Relaxed structures: CaCd3

Films of CaCd3 with (111) faces were cut to different thicknesses. Each has the bulk's composition, and bare surfaces. The in-plane lattice was held at the bulk's, and all atoms relaxed.

CaCd3 (Pm-3m), relaxed in PBEsol (VASP):
{"group": "Pm-3m", "cell": {"a": 4.556}, "sites": [["Ca", "1a", 0, 0, 0], ["Cd", "3c", 0, 0.5, 0.5]]}

CaCd3 (Pm-3m), relaxed in revPBE (SIESTA):
{"group": "Pm-3m", "cell": {"a": 4.714}, "sites": [["Ca", "1a", 0, 0, 0], ["Cd", "3c", 0, 0.5, 0.5]]}

The (111) surface of CaCd3 (Pm-3m), 5.3 Å film, relaxed in PBEsol (VASP):
8
Lattice="6.4438 0 0 -3.2219 5.5805 0 0 0 15.6307" pbc="T T F"
Ca 3.222 1.86 6.418
Cd 0 1.833 6.536
Cd -1.634 4.664 6.536
Cd 1.634 4.664 6.536
Cd 1.588 0.917 9.095
Cd 4.856 0.917 9.095
Cd 3.222 3.747 9.095
Ca 0 3.72 9.213

The (111) surface of CaCd3 (Pm-3m), 5.3 Å film, relaxed in revPBE (SIESTA):
8
Lattice="6.6675 0 0 -3.3338 5.7742 0 0 0 15.6307" pbc="T T F"
Cd 0 1.831 6.291
Cd -1.748 4.859 6.291
Cd 1.748 4.859 6.291
Ca 3.334 1.925 6.769
Ca 0 3.849 8.862
Cd 1.586 0.916 9.339
Cd 5.082 0.916 9.339
Cd 3.334 3.943 9.339

The (111) surface of CaCd3 (Pm-3m), 7.9 Å film, relaxed in PBEsol (VASP):
12
Lattice="6.4438 0 0 -3.2219 5.5805 0 0 0 18.2614" pbc="T T F"
Ca 3.222 1.86 6.378
Cd 0 1.77 6.643
Cd -1.689 4.695 6.643
Cd 1.689 4.695 6.643
Cd 1.611 0.93 9.131
Cd 4.833 0.93 9.131
Ca 0 3.72 9.131
Cd 3.222 3.72 9.131
Cd 3.222 0.09 11.619
Cd 1.689 2.745 11.619
Cd 4.755 2.745 11.619
Ca 0 0 11.884

The (111) surface of CaCd3 (Pm-3m), 7.9 Å film, relaxed in revPBE (SIESTA):
12
Lattice="6.6675 0 0 -3.3338 5.7742 0 0 0 18.2614" pbc="T T F"
Ca 3.334 1.925 6.421
Cd 0 1.836 6.488
Cd -1.743 4.856 6.488
Cd 1.743 4.856 6.488
Cd 1.667 0.962 9.131
Cd 5.001 0.962 9.131
Ca 0 3.849 9.131
Cd 3.334 3.849 9.131
Ca 0 0 11.84
Cd 3.334 0.088 11.773
Cd 1.743 2.843 11.773
Cd 4.924 2.843 11.773

The (111) surface of CaCd3 (Pm-3m), 10.5 Å film, relaxed in PBEsol (VASP):
16
Lattice="6.4438 0 0 -3.2219 5.5805 0 0 0 20.8921" pbc="T T F"
Ca 3.222 1.86 6.366
Cd 0 1.758 6.642
Cd -1.7 4.702 6.642
Cd 1.7 4.702 6.642
Ca 0 3.72 9.121
Cd 1.653 0.954 9.177
Cd 4.791 0.954 9.177
Cd 3.222 3.672 9.177
Cd 3.222 0.049 11.715
Cd 1.653 2.766 11.715
Cd 4.791 2.766 11.715
Ca 0 0 11.771
Cd 0 1.963 14.251
Cd -1.522 4.599 14.251
Cd 1.522 4.599 14.251
Ca 3.222 1.86 14.526

The (111) surface of CaCd3 (Pm-3m), 10.5 Å film, relaxed in revPBE (SIESTA):
16
Lattice="6.6675 0 0 -3.3338 5.7742 0 0 0 20.8921" pbc="T T F"
Cd 0 1.817 6.428
Ca 3.334 1.925 6.385
Cd -1.76 4.866 6.428
Cd 1.76 4.866 6.428
Ca 0 3.849 9.012
Cd 1.678 0.969 9.153
Cd 4.99 0.969 9.153
Cd 3.334 3.837 9.153
Cd 3.334 0.013 11.739
Cd 1.678 2.881 11.739
Cd 4.99 2.881 11.739
Ca 0 0 11.88
Ca 3.334 1.925 14.507
Cd 0 2.032 14.464
Cd -1.574 4.758 14.464
Cd 1.574 4.758 14.464

The (111) surface of CaCd3 (Pm-3m), 13.2 Å film, relaxed in PBEsol (VASP):
20
Lattice="6.4438 0 0 -3.2219 5.5805 0 0 0 23.5228" pbc="T T F"
Ca 3.222 1.86 6.368
Cd 0 1.755 6.631
Cd -1.702 4.703 6.631
Cd 1.702 4.703 6.631
Ca 0 3.72 9.105
Cd 1.656 0.956 9.177
Cd 4.788 0.956 9.177
Cd 3.222 3.668 9.177
Ca 0 0 11.761
Cd 3.222 0 11.761
Cd -1.611 2.79 11.761
Cd 1.611 2.79 11.761
Cd 0 1.912 14.346
Cd -1.566 4.624 14.346
Cd 1.566 4.624 14.346
Ca 3.222 1.86 14.418
Cd 1.52 0.878 16.892
Cd 4.924 0.878 16.892
Cd 3.222 3.825 16.892
Ca 0 3.72 17.155

The (111) surface of CaCd3 (Pm-3m), 13.2 Å film, relaxed in revPBE (SIESTA):
20
Lattice="6.6675 0 0 -3.3338 5.7742 0 0 0 23.5228" pbc="T T F"
Ca 3.334 1.925 6.309
Cd 0 1.828 6.407
Cd -1.751 4.86 6.407
Cd 1.751 4.86 6.407
Ca 0 3.849 9.003
Cd 1.699 0.981 9.093
Cd 4.969 0.981 9.093
Cd 3.334 3.813 9.093
Ca 0 0 11.761
Cd 3.334 0 11.761
Cd -1.667 2.887 11.761
Cd 1.667 2.887 11.761
Cd 0 1.961 14.43
Cd -1.635 4.794 14.43
Cd 1.635 4.794 14.43
Ca 3.334 1.925 14.52
Cd 1.583 0.914 17.115
Cd 5.085 0.914 17.115
Cd 3.334 3.947 17.115
Ca 0 3.849 17.213
